Relaxed structures: NbMoAl6

In NbMoAl6, every Al atom was replaced by Ti, Co or Ga. Each began in the structure of NbMoAl6, and the atoms and the lattice relaxed within its symmetry.

NbMoAl6 (P4/mmm), relaxed in r2SCAN:
{"group": "P4/mmm", "cell": {"a": 3.809, "c": 8.443}, "sites": [["Al", "1b", 0, 0, 0.5], ["Al", "1c", 0.5, 0.5, 0], ["Al", "4i", 0, 0.5, 0.2533], ["Mo", "1d", 0.5, 0.5, 0.5], ["Nb", "1a", 0, 0, 0]]}

NbMoAl6 (P4/mmm), relaxed in PBEsol:
{"group": "P4/mmm", "cell": {"a": 3.802, "c": 8.432}, "sites": [["Al", "1b", 0, 0, 0.5], ["Al", "1c", 0.5, 0.5, 0], ["Al", "4i", 0, 0.5, 0.2535], ["Mo", "1d", 0.5, 0.5, 0.5], ["Nb", "1a", 0, 0, 0]]}

NbMoAl6 (P4/mmm), relaxed in r2SCAN+rVV10:
{"group": "P4/mmm", "cell": {"a": 3.804, "c": 8.431}, "sites": [["Al", "1b", 0, 0, 0.5], ["Al", "1c", 0.5, 0.5, 0], ["Al", "4i", 0, 0.5, 0.2533], ["Mo", "1d", 0.5, 0.5, 0.5], ["Nb", "1a", 0, 0, 0]]}

NbMoAl6 (P4/mmm), relaxed in HSE06:
{"group": "P4/mmm", "cell": {"a": 3.801, "c": 8.447}, "sites": [["Al", "1b", 0, 0, 0.5], ["Al", "1c", 0.5, 0.5, 0], ["Al", "4i", 0, 0.5, 0.2529], ["Mo", "1d", 0.5, 0.5, 0.5], ["Nb", "1a", 0, 0, 0]]}

NbMoTi6 (P4/mmm), unstable to distortion according to a learned potential, relaxed in r2SCAN:
{"group": "P4/mmm", "cell": {"a": 3.846, "c": 9.147}, "sites": [["Mo", "1d", 0.5, 0.5, 0.5], ["Nb", "1a", 0, 0, 0], ["Ti", "1b", 0, 0, 0.5], ["Ti", "1c", 0.5, 0.5, 0], ["Ti", "4i", 0, 0.5, 0.2515]]}

NbMoTi6 (P4/mmm), unstable to distortion according to a learned potential, relaxed in PBEsol:
{"group": "P4/mmm", "cell": {"a": 3.799, "c": 9.072}, "sites": [["Mo", "1d", 0.5, 0.5, 0.5], ["Nb", "1a", 0, 0, 0], ["Ti", "1b", 0, 0, 0.5], ["Ti", "1c", 0.5, 0.5, 0], ["Ti", "4i", 0, 0.5, 0.2519]]}

NbMoTi6 (P4/mmm), unstable to distortion according to a learned potential, relaxed in r2SCAN+rVV10:
{"group": "P4/mmm", "cell": {"a": 3.834, "c": 9.125}, "sites": [["Mo", "1d", 0.5, 0.5, 0.5], ["Nb", "1a", 0, 0, 0], ["Ti", "1b", 0, 0, 0.5], ["Ti", "1c", 0.5, 0.5, 0], ["Ti", "4i", 0, 0.5, 0.2515]]}

NbMoCo6 (P4/mmm), spin-polarized, relaxed in r2SCAN:
{"group": "P4/mmm", "cell": {"a": 3.636, "c": 7.153}, "sites": [["Co", "1b", 0, 0, 0.5], ["Co", "1c", 0.5, 0.5, 0], ["Co", "4i", 0, 0.5, 0.2581], ["Mo", "1d", 0.5, 0.5, 0.5], ["Nb", "1a", 0, 0, 0]]}

NbMoCo6 (P4/mmm), spin-polarized, relaxed in r2SCAN+rVV10:
{"group": "P4/mmm", "cell": {"a": 3.623, "c": 7.136}, "sites": [["Co", "1b", 0, 0, 0.5], ["Co", "1c", 0.5, 0.5, 0], ["Co", "4i", 0, 0.5, 0.2579], ["Mo", "1d", 0.5, 0.5, 0.5], ["Nb", "1a", 0, 0, 0]]}

NbMoGa6 (P4/mmm), spin-polarized, unstable to distortion according to a learned potential, relaxed in PBEsol:
{"group": "P4/mmm", "cell": {"a": 3.763, "c": 8.54}, "sites": [["Ga", "1b", 0, 0, 0.5], ["Ga", "1c", 0.5, 0.5, 0], ["Ga", "4i", 0, 0.5, 0.2536], ["Mo", "1d", 0.5, 0.5, 0.5], ["Nb", "1a", 0, 0, 0]]}

NbMoGa6 (P4/mmm), spin-polarized, unstable to distortion according to a learned potential, relaxed in r2SCAN+rVV10:
{"group": "P4/mmm", "cell": {"a": 3.776, "c": 8.531}, "sites": [["Ga", "1b", 0, 0, 0.5], ["Ga", "1c", 0.5, 0.5, 0], ["Ga", "4i", 0, 0.5, 0.2546], ["Mo", "1d", 0.5, 0.5, 0.5], ["Nb", "1a", 0, 0, 0]]}

NbMoGa6 (P4/mmm), spin-polarized, unstable to distortion according to a learned potential, relaxed in HSE06:
{"group": "P4/mmm", "cell": {"a": 3.794, "c": 8.553}, "sites": [["Ga", "1b", 0, 0, 0.5], ["Ga", "1c", 0.5, 0.5, 0], ["Ga", "4i", 0, 0.5, 0.2548], ["Mo", "1d", 0.5, 0.5, 0.5], ["Nb", "1a", 0, 0, 0]]}

NbMoGa6 (P4/mmm), held on the lattice of NbMoAl6, spin-polarized, relaxed in r2SCAN:
{"group": "P4/mmm", "cell": {"a": 3.809, "c": 8.443}, "sites": [["Ga", "1b", 0, 0, 0.5], ["Ga", "1c", 0.5, 0.5, 0], ["Ga", "4i", 0, 0.5, 0.2549], ["Mo", "1d", 0.5, 0.5, 0.5], ["Nb", "1a", 0, 0, 0]]}

NbMoGa6 (P4/mmm), held on the lattice of NbMoAl6, spin-polarized, relaxed in PBEsol:
{"group": "P4/mmm", "cell": {"a": 3.802, "c": 8.432}, "sites": [["Ga", "1b", 0, 0, 0.5], ["Ga", "1c", 0.5, 0.5, 0], ["Ga", "4i", 0, 0.5, 0.2542], ["Mo", "1d", 0.5, 0.5, 0.5], ["Nb", "1a", 0, 0, 0]]}

NbMoGa6 (P4/mmm), held on the lattice of NbMoAl6, spin-polarized, relaxed in r2SCAN+rVV10:
{"group": "P4/mmm", "cell": {"a": 3.804, "c": 8.432}, "sites": [["Ga", "1b", 0, 0, 0.5], ["Ga", "1c", 0.5, 0.5, 0], ["Ga", "4i", 0, 0.5, 0.2548], ["Mo", "1d", 0.5, 0.5, 0.5], ["Nb", "1a", 0, 0, 0]]}
